Relaxed structures: ScAlN2

One point defect at a time was put into strained ScAlN2: N vacancy (next to 2 Al and 4 Sc); Al vacancy. The perfect cell has 32 atoms. Its lattice was held, and the atoms relaxed.

ScAlN2 (Cmmm), under +1.6% of biaxial strain in the (110) plane ({100} on the underlying cubic axes), relaxed in PBEsol (VASP):
{"group": "Cmmm", "cell": {"a": 4.254, "b": 4.363, "c": 4.384}, "sites": [["Al", "2c", 0, 0.5, 0.5], ["N", "2b", 0, 0.5, 0], ["N", "2d", 0, 0, 0.5], ["Sc", "2a", 0, 0, 0]]}

A neutral N vacancy (next to 2 Al and 4 Sc) in ScAlN2 (Cmmm), under +1.6% of biaxial strain in the (110) plane ({100} on the underlying cubic axes), 32-atom cell, relaxed in PBEsol (VASP):
{"group": "Immm", "cell": {"a": 8.509, "b": 8.726, "c": 8.768}, "sites": [["Al", "4i", 0, 0, 0.2486], ["Al", "4j", 0, 0.5, 0.2362], ["Al", "8k", 0.25, 0.25, 0.25], ["N", "2a", 0, 0, 0], ["N", "2c", 0, 0, 0.5], ["N", "2d", 0, 0.5, 0], ["N", "8l", 0, 0.2493, 0.25], ["N", "8m", 0.2484, 0.5, 0.2504], ["N", "8n", 0.2483, 0.252, 0.5], ["Sc", "4e", 0.2486, 0, 0], ["Sc", "4f", 0.2496, 0, 0.5], ["Sc", "4g", 0, 0.2488, 0], ["Sc", "4h", 0, 0.2445, 0.5]]}

A neutral Al vacancy in ScAlN2 (Cmmm), under +1.6% of biaxial strain in the (110) plane ({100} on the underlying cubic axes), 32-atom cell, spin-polarized, relaxed in PBEsol (VASP):
{"group": "Immm", "cell": {"a": 8.509, "b": 8.726, "c": 8.768}, "sites": [["Al", "2a", 0, 0, 0], ["Al", "2c", 0, 0, 0.5], ["Al", "2d", 0, 0.5, 0], ["Al", "8n", 0.2482, 0.2516, 0.5], ["N", "4e", 0.2274, 0, 0], ["N", "4f", 0.2475, 0, 0.5], ["N", "4g", 0, 0.2465, 0], ["N", "4h", 0, 0.2251, 0.5], ["N", "4i", 0, 0, 0.2504], ["N", "4j", 0, 0.5, 0.2209], ["N", "8k", 0.25, 0.25, 0.25], ["Sc", "8l", 0, 0.2525, 0.2542], ["Sc", "8m", 0.2467, 0.5, 0.2555]]}
